Tetragonal Mg3HgAg2 from first principles

This crystal was modelled from Mg3AuAg2 (P4/mmm) by replacing Au by Hg.

How was it computed?
The geometry is from r2SCAN (VASP, 520 eV cutoff) under symmetry constraints. Values from PBEsol (VASP), the machine-learned potential SevenNet-0 and r2SCAN-L (VASP) follow a separate relaxation.

Computing times, on virtual CPUs of a shared AMD EPYC server
Method | k-points | One run
r2SCAN (VASP) | 11×11×4 | not given
PBEsol (VASP) | 11×11×4 | not given
SCAN (GPAW) | 11×11×4 | 95 s on 8 CPUs
r2SCAN-L (VASP) | 11×11×4 | not given
HSE06 (VASP) | 10×10×4 | not given
M06-SX (VASP) | 10×10×4 | not given
SevenNet-0 | n/a | under 1 s on 1 CPU
One run is the wall time to compute the 6-atom cell from scratch, at fixed geometry with those k-points, plus any analysis of its bands, orbitals and charges, which differs between methods. HSE06 (VASP) takes its exact exchange from every second k-point along each axis. M06-SX (VASP) takes its exact exchange from every second k-point along each axis.

Optical values are for the mean permittivity over polarisations, from direct transitions, broadened by 0.1 eV or more, and lack excitons, local fields and phonons. They have a k-mesh of their own (26×26×10), which can leave them a few per cent off. Free electrons have Gaussian fillings of 0.2 eV here, and an assumed damping of 0.1 eV. In tests on known metals, the reflectance of orange or red light was typically 5 points off, but up to 30 in coloured ones such as copper and gold. A good reflector's index mostly follows from the damping, and can be several times off. In tests on known crystals, the index and extinction at 193 nm were typically 0.1 off, and at times 0.6. r2SCAN-L is an orbital-free form of r2SCAN, which takes the density's Laplacian in place of the kinetic energy density. The density of states is a broadened average over interpolated bands, and can be 20% or more from the value at the Fermi level itself.

Where are the atoms?
The crystal is tetragonal, P4/mmm (No. 123), with a = 3.335 Å, c = 10.095 Å. Its sites are Mg 1a (0, 0, 0), 2g (0, 0, 0.3216); Ag 2h (1/2, 1/2, 0.1593); Hg 1d (1/2, 1/2, 1/2).

What does the calculation predict?
Formation energy (eV/atom): r2SCAN gives −0.222, PBEsol gives −0.270, SevenNet-0 gives −0.220, r2SCAN-L gives −0.156
Volume per atom (Å³): r2SCAN gives 18.72, PBEsol gives 18.46, SevenNet-0 gives 19.48, r2SCAN-L gives 18.97
Reflectance at 589 nm (%): r2SCAN gives 85.5, PBEsol gives 87.0, r2SCAN-L gives 86.3
Refractive index at 589 nm: r2SCAN gives 1.14, PBEsol gives 0.96, r2SCAN-L gives 0.97
Extinction coefficient at 193 nm: r2SCAN gives 1.41, PBEsol gives 1.33, r2SCAN-L gives 1.32
Bulk modulus (GPa): SevenNet-0 gives 54
Density of states at E_F (states/eV per atom): r2SCAN gives 0.28, PBEsol gives 0.30, r2SCAN-L gives 0.31
Highest phonon at Γ (cm⁻¹): PBEsol gives 247, SevenNet-0 gives 202

It has no band gap in r2SCAN. It has none in HSE06 or M06-SX either.

What is known of its stability?
At 0 K, PBEsol finds no imaginary vibration at the zone centre.